Relaxed structures: TaWSe3Te

One point defect at a time was put into TaWSe3Te: Se vacancy (site 2 of 3); Te-on-Se antisite (site 2 of 3); Cu interstitial. The perfect cell has 24 atoms. Its lattice was held, and the atoms relaxed.

TaWSe3Te (Imm2), relaxed in r2SCAN+rVV10:
{"group": "Imm2", "cell": {"a": 3.433, "b": 26.831, "c": 5.94}, "sites": [["Se", "4d", 0, 0.0608, 0.6696], ["Se", "4d", 0, 0.1907, 0.3291], ["Se", "4d", 0, 0.4366, 0.6743], ["Ta", "2a", 0, 0, 0.3276], ["Ta", "2b", 0, 0.5, 0.3491], ["Te", "4d", 0, 0.3195, 0.3273], ["W", "4d", 0, 0.2501, 0.6615]]}

TaWSe3Te (Imm2), relaxed in rVV10:
{"group": "Imm2", "cell": {"a": 3.484, "b": 26.915, "c": 6.024}, "sites": [["Se", "4d", 0, 0.0618, 0.6688], ["Se", "4d", 0, 0.1896, 0.3301], ["Se", "4d", 0, 0.4358, 0.6732], ["Ta", "2a", 0, 0, 0.3278], ["Ta", "2b", 0, 0.5, 0.347], ["Te", "4d", 0, 0.3206, 0.3281], ["W", "4d", 0, 0.2501, 0.6624]]}

A neutral Se vacancy (site 2 of 3) in TaWSe3Te (Imm2), 24-atom cell, relaxed in r2SCAN+rVV10:
23
Lattice="3.4333 0 -5.9395 3.4333 0 5.9395 -1.7166 -13.4154 -2.9698" pbc="T T T"
Ta 1.714 -13.412 -6.948
W 1.717 -6.706 -4.991
Se 1.717 -11.776 -4.92
Te 3.433 -8.561 -4.017
Se 3.475 -5.166 -3.98
Ta 0.008 -13.412 -3.847
Ta 3.425 -13.412 -3.845
Se 3.435 -1.625 -1.951
Se -0.002 -11.711 -1.919
Se 3.434 -11.708 -1.919
W 0.133 -6.716 -1.948
W 3.3 -6.716 -1.948
Te 5.15 -4.898 -1.09
Ta 1.719 -13.414 -1.017
Se 5.15 -8.28 -1.029
Te 1.717 -4.729 -1.045
W 1.717 -6.715 0.784
Se 1.716 -11.789 1.025
Se 5.151 -1.702 1.049
Se 1.715 -1.695 1.051
Te 3.434 -8.561 1.923
Se 3.392 -5.166 1.959
Se 3.432 -1.618 3.992

A neutral Se vacancy (site 2 of 3) in TaWSe3Te (Imm2), 24-atom cell, relaxed in rVV10:
23
Lattice="3.4838 0 -6.0242 3.4838 0 6.0242 -1.7419 -13.4577 -3.0121" pbc="T T T"
Ta 1.734 -13.449 -7.054
W 1.742 -6.736 -5.05
Se 1.743 -11.785 -4.998
Te 3.487 -8.62 -4.059
Se 3.529 -5.176 -4.026
Ta -0.003 -13.449 -3.926
Ta 3.486 -13.45 -3.918
Se 0 -11.725 -1.958
Se 3.482 -11.717 -1.959
Se 3.486 -1.649 -1.986
W 0.166 -6.748 -1.942
W 3.319 -6.748 -1.942
Te 5.226 -4.902 -1.094
Te 1.743 -4.683 -1.052
Ta 1.749 -13.452 -1.026
Se 5.226 -8.34 -1.033
W 1.743 -6.746 0.765
Se 1.74 -11.787 1.028
Se 1.741 -1.714 1.055
Se 5.225 -1.728 1.051
Te 3.482 -8.62 1.966
Se 3.44 -5.175 1.999
Se 3.48 -1.653 4.038

A neutral Te-on-Se antisite (site 2 of 3) in TaWSe3Te (Imm2), 24-atom cell, relaxed in r2SCAN+rVV10:
24
Lattice="3.4333 0 -5.9395 3.4333 0 5.9395 -1.7166 -13.4154 -2.9698" pbc="T T T"
Se 1.713 -11.771 -4.952
W 1.717 -6.675 -4.967
Te 3.433 -8.548 -3.983
Se 3.427 -5.07 -3.975
Ta 3.444 -0.015 -3.979
Se -0.012 -11.724 -1.952
W -0.034 -6.675 -2.017
W 3.47 -6.675 -2.016
Se 3.429 -1.668 -1.982
Se 3.443 -11.739 -1.949
Te 1.718 -8.484 -1.002
Se 5.151 -8.274 -0.999
Te 1.717 -4.859 -1.011
Te 5.152 -4.797 -1.003
Ta 1.759 -0.013 -0.907
Ta 5.105 -0.013 -0.92
Se 1.718 -11.817 1.001
W 1.718 -6.671 1.014
Se 1.708 -1.717 1.02
Se 5.156 -1.701 1.023
Ta 3.42 -0.01 1.91
Te 3.436 -8.548 1.956
Se 3.442 -5.069 1.964
Se 3.434 -1.621 3.969

A neutral Te-on-Se antisite (site 2 of 3) in TaWSe3Te (Imm2), 24-atom cell, relaxed in rVV10:
24
Lattice="3.4838 0 -6.0242 3.4838 0 6.0242 -1.7419 -13.4577 -3.0121" pbc="T T T"
Se 1.741 -11.78 -5.022
W 1.742 -6.697 -5.032
Te 3.483 -8.606 -4.034
Se 3.476 -5.059 -4.026
Ta 3.489 -0.012 -4.034
Se 3.491 -11.752 -1.987
Se -0.008 -11.746 -1.988
W -0.038 -6.699 -2.04
W 3.523 -6.699 -2.04
Se 3.481 -1.695 -2.01
Te 1.742 -8.539 -1.01
Se 5.226 -8.333 -1.007
Te 1.742 -4.852 -1.02
Te 5.227 -4.786 -1.013
Ta 5.201 -0.011 -0.955
Ta 1.766 -0.011 -0.949
Se 1.742 -11.809 1.011
W 1.743 -6.694 1.037
Se 1.738 -1.733 1.025
Se 5.228 -1.725 1.028
Te 3.486 -8.607 1.989
Se 3.493 -5.058 1.998
Ta 3.478 -0.007 1.963
Se 3.485 -1.668 4.019

A neutral Cu interstitial in TaWSe3Te (Imm2), 24-atom cell, relaxed in r2SCAN+rVV10:
25
Lattice="3.4333 0 -5.9395 3.4333 0 5.9395 -1.7166 -13.4154 -2.9698" pbc="T T T"
Ta 1.718 -13.399 -6.907
Se 1.715 -11.66 -5.033
W 1.744 -6.746 -5.041
Ta 0.097 -13.399 -4.085
Ta 3.335 -13.398 -4.088
Te 3.436 -8.62 -4.036
Se 3.434 -5.145 -4.027
Se -0.011 -11.771 -2.062
Se 3.442 -11.774 -2.061
W 3.434 -6.748 -2.054
Se 3.432 -1.732 -2.063
W 0.001 -6.749 -2.025
Ta 1.714 -13.41 -1.077
Se 1.719 -8.354 -1.061
Se 5.149 -8.353 -1.061
Te 1.719 -4.874 -1.072
Te 5.149 -4.875 -1.071
Se 1.717 -11.782 0.92
W 1.691 -6.745 0.897
Se 1.66 -1.646 0.883
Se 5.205 -1.644 0.883
Te 3.432 -8.588 1.901
Se 3.434 -5.202 1.909
Cu 3.434 -2.875 1.908
Se 3.433 -1.631 3.943

A neutral Cu interstitial in TaWSe3Te (Imm2), 24-atom cell, relaxed in rVV10:
25
Lattice="3.4838 0 -6.0242 3.4838 0 6.0242 -1.7419 -13.4577 -3.0121" pbc="T T T"
Ta 1.742 -13.42 -7.009
Se 1.74 -11.654 -5.108
W 1.777 -6.785 -5.117
Ta 0.098 -13.42 -4.142
Ta 3.385 -13.42 -4.143
Te 3.488 -8.691 -4.09
Se 3.484 -5.147 -4.084
Se -0.008 -11.765 -2.089
Se 3.49 -11.767 -2.088
W 3.484 -6.785 -2.081
Se 3.483 -1.742 -2.094
W 0.001 -6.79 -2.042
Ta 1.74 -13.442 -1.097
Se 1.746 -8.428 -1.076
Se 5.223 -8.427 -1.076
Te 1.743 -4.874 -1.087
Te 5.226 -4.876 -1.086
Se 1.742 -11.781 0.928
W 1.708 -6.783 0.904
Se 1.672 -1.659 0.888
Se 5.294 -1.658 0.888
Te 3.481 -8.651 1.929
Se 3.484 -5.232 1.937
Cu 3.484 -2.884 1.935
Se 3.483 -1.64 4.011
